Y2AuIn (P4/mmm)

Y2AuIn was derived from Y2IrIn (P4/mmm) by replacing Ir by Au.

How was it computed?
We optimised the atoms and lattice with plane-wave r2SCAN, keeping the symmetry. For comparison we relaxed it with PBEsol.

Computing times, on virtual CPUs of a shared AMD EPYC server
Method | k-points | One run
r2SCAN | 11×11×5 | 35 s on 1 CPU
PBEsol | 11×11×5 | 24 s on 1 CPU
r2SCAN+rVV10+SOC | 11×11×5 | 54 s on 1 CPU
HSE06 | 9×9×4 | 37 s on 4 CPUs
One run is the wall time to compute the 4-atom cell from scratch, at fixed geometry with those k-points, plus any analysis of its bands, orbitals and charges, which differs between methods.

The plasma energy is the unscreened one, from the bands' slopes on the Fermi surface, which was sampled on a fine grid of its own, and not on the k-mesh. It is not the plasmon's energy, which is shifted by transitions between bands. Among metals that have been measured, Drude fits to optical data mostly come within 10% of such values for simple and noble metals. They are up to about 40% lower for transition metals and their compounds, and lower still for strongly correlated ones. The mean over directions is a root mean square. Spin-orbit coupling can matter with Au: in tests on metals with 5d elements, it lowered the plasma energy by 5% typically and 17% at most. The product ρλ of resistivity and mean free path follows from the Fermi surface alone, which was sampled on a fine grid of its own, and not on the k-mesh. It assumes one mean free path λ for all electrons, and gives neither ρ nor λ by itself. The smaller it is, the less resistivity a thin film's or wire's surfaces add. As a guide to real films it is rough: among metals that have been measured, fits to resistivity against thickness match it for some, and are larger for most, at times tenfold. The mean over directions is a harmonic one. Spin-orbit coupling can matter with Au: in tests on W and Pt, it raised ρλ by 10 to 25%.

Where are the atoms?
The crystal is tetragonal (P4/mmm). Its primitive cell in POSCAR format:
Y2AuIn
1.0
3.5948 0 0
0 3.5948 0
0 0 7.6986
Y In Au
2 1 1
Direct
0 0 0.2309
0 0 0.7691
0.5 0.5 0.5
0.5 0.5 0

What does the calculation predict?
Method | Formation energy (eV/atom) | Volume per atom (Å³) | Drude plasma energy (mean over directions), in eV | Resistivity times mean free path, ρλ (mean over directions), in 10⁻¹⁶ Ω m²
r2SCAN | −0.789 | 24.87 | 4.38 | 15.4
PBEsol | −0.717 | 24.03 | 4.15 | 15.9

It has no band gap in r2SCAN, and the states at the Fermi level are mainly Y d. It has none in HSE06 either.

What is known of its stability?
At 0 K, PBEsol finds an imaginary vibration in a supercell of 128 atoms, which may only come from too few k-points.